Crystal record: MgHgZn6S8 (P3m1)

This crystal was modelled from CdHgZn6S8 (P3m1; itself made from ZnS by substitution) by replacing Cd by Mg.

How was it computed?
We optimised the atoms and lattice with plane-wave PBEsol in VASP, keeping the symmetry. We then ran the hybrid PBE0@PBE (GPAW) on the result. For comparison we relaxed it with the machine-learned potential PET-MAD-S 1.6.

Computing times, on virtual CPUs of a shared server
Method | k-points | One run
PBEsol (VASP) | 7×7×1 | not given
TPSS (Quantum ESPRESSO) | 7×7×1 | 9 min on 12 CPUs
PBE0@PBE (GPAW) | 4×4×1 | not given
PET-MAD-S 1.6 | n/a | under 1 s on 1 CPU
One run is the wall time to compute the 16-atom cell from scratch, at fixed geometry with those k-points, plus any analysis of its bands, orbitals and charges, which differs between methods.

Spin-orbit coupling is left out of the properties listed below, though the crystal holds Hg. The formation energy's elemental references include the S8 molecule.

Where are the atoms?
The crystal is trigonal (P3m1). Its primitive cell in POSCAR format:
MgHgZn6S8
1.0
1.9228 3.3304 0
1.9228 -3.3304 0
0 0 -25.4079
S Zn Mg Hg
8 6 1 1
Direct
0.6667 0.3333 0.4564
0.3333 0.6667 0.215
0 0 0.3357
0 0 0.0939
0.6667 0.3333 0.9733
0.3333 0.6667 0.7318
0 0 0.8522
0 0 0.5877
0.6667 0.3333 0.3653
0.3333 0.6667 0.1236
0 0 0.2444
0 0 0.0027
0.6667 0.3333 0.8819
0 0 0.7608
0 0 0.4918
0.3333 0.6667 0.6335

What does the calculation predict?
Band gap (eV): PBEsol gives 1.09, PBE0@PBE gives 2.86
Formation energy (eV/atom): PBEsol gives −0.790, PET-MAD-S 1.6 gives −0.986
Volume per atom (Å³): PBEsol gives 20.34, PET-MAD-S 1.6 gives 20.73
Bulk modulus (GPa): PET-MAD-S 1.6 gives 69
Harmonic-mean electron mass (m_e): PBEsol gives 0.180
Harmonic-mean hole mass (m_e): PBEsol gives 0.52

In PBEsol the gap is direct; the valence edge is mainly S p.

What is known of its stability?
At 0 K, PET-MAD-S 1.6 finds no imaginary vibration in a supercell of 64 atoms.